Relaxed structures: B5SbAs4

One point defect at a time was put into B5SbAs4: B vacancy (site 3 of 5); As vacancy (site 2 of 4). The perfect cell has 30 atoms. Its lattice was held, and the atoms relaxed.

B5SbAs4 (R3m), relaxed in PBEsol (Quantum ESPRESSO):
{"group": "R3m", "cell": {"a": 3.447, "c": 42.247}, "sites": [["As", "3a", 0, 0, 0.199], ["As", "3a", 0, 0, 0.4023], ["As", "3a", 0, 0, 0.5974], ["As", "3a", 0, 0, 0.8006], ["B", "3a", 0, 0, 0.15], ["B", "3a", 0, 0, 0.3538], ["B", "3a", 0, 0, 0.5483], ["B", "3a", 0, 0, 0.7516], ["B", "3a", 0, 0, 0.9466], ["Sb", "3a", 0, 0, 0.0003]]}

A neutral B vacancy (site 3 of 5) in B5SbAs4 (R3m), 30-atom cell, relaxed in PBEsol (Quantum ESPRESSO):
29
Lattice="5.1698 2.9848 0 0 5.9695 0 -1.7233 0.9949 14.0824" pbc="T T T"
Sb 1.726 2.983 0.004
Sb 0.003 5.969 0.004
Sb 3.451 5.967 0.003
B 0.005 1.987 0.884
B 1.728 4.973 0.879
B 3.45 7.956 0.879
As 0.008 1.985 2.938
As 1.738 4.97 2.932
As 3.458 7.949 2.932
B 0.008 3.972 3.618
B 3.457 3.977 3.618
B 1.745 6.952 3.626
As -0.029 3.95 5.685
As 3.458 4.02 5.685
As 1.757 6.945 5.701
B 1.732 2.986 6.323
B 0.004 5.961 6.323
As 1.714 2.993 8.397
As -0.012 5.974 8.397
As 3.425 5.982 8.358
B -0.021 2.002 9.049
B 1.718 4.985 9.061
B 3.434 7.959 9.061
As -0.014 1.998 11.137
As 1.72 4.982 11.141
As 3.439 7.958 11.141
B -0.009 3.982 11.815
B 3.44 3.986 11.815
B 1.719 6.967 11.812

A neutral As vacancy (site 2 of 4) in B5SbAs4 (R3m), 30-atom cell, spin-polarized, relaxed in PBEsol (Quantum ESPRESSO):
29
Lattice="5.1698 2.9848 0 0 5.9695 0 -1.7233 0.9949 14.0824" pbc="T T T"
Sb 0 0.003 0.009
Sb 1.721 2.983 0.009
Sb 3.45 5.968 0.01
B 0.001 1.989 0.878
B 1.723 4.974 0.868
B 3.447 7.96 0.868
As 0 1.99 2.932
As 1.724 4.975 2.925
As 3.446 7.959 2.925
B -0.004 3.978 3.604
B 3.446 3.984 3.604
B 1.728 6.962 3.604
As -0.012 3.975 5.696
As 3.445 3.992 5.696
As 1.733 6.959 5.696
B 1.722 2.985 6.328
B -0.001 5.97 6.328
B 3.445 5.97 6.283
As 1.723 2.985 8.379
As 0 5.97 8.379
B 0.158 1.898 9.105
B 1.566 4.884 9.103
B 3.446 8.141 9.103
As -0.012 1.997 11.123
As 1.737 4.982 11.122
As 3.447 7.943 11.122
B 0.001 3.979 11.814
B 3.447 3.979 11.814
B 1.724 6.964 11.815
